Relaxed structures: W3MoO12

In W3MoO12, every Mo atom was replaced by Cr, Se or Te. Each began in the structure of W3MoO12, and the atoms and the lattice relaxed within its symmetry.

W3CrO12 (Pmmm), held on the lattice of W3MoO12, relaxed in PBE (VASP) (doubtful):
{"group": "Pmmm", "cell": {"a": 3.831, "b": 5.418, "c": 10.833}, "sites": [["Cr", "1c", 0, 0, 0.5], ["O", "1b", 0.5, 0, 0], ["O", "1d", 0.5, 0, 0.5], ["O", "2t", 0.5, 0.5, 0.2577], ["O", "4u", 0, 0.2432, 0.3801], ["O", "4u", 0, 0.251, 0.1274], ["W", "1a", 0, 0, 0], ["W", "2r", 0, 0.5, 0.2569]]}
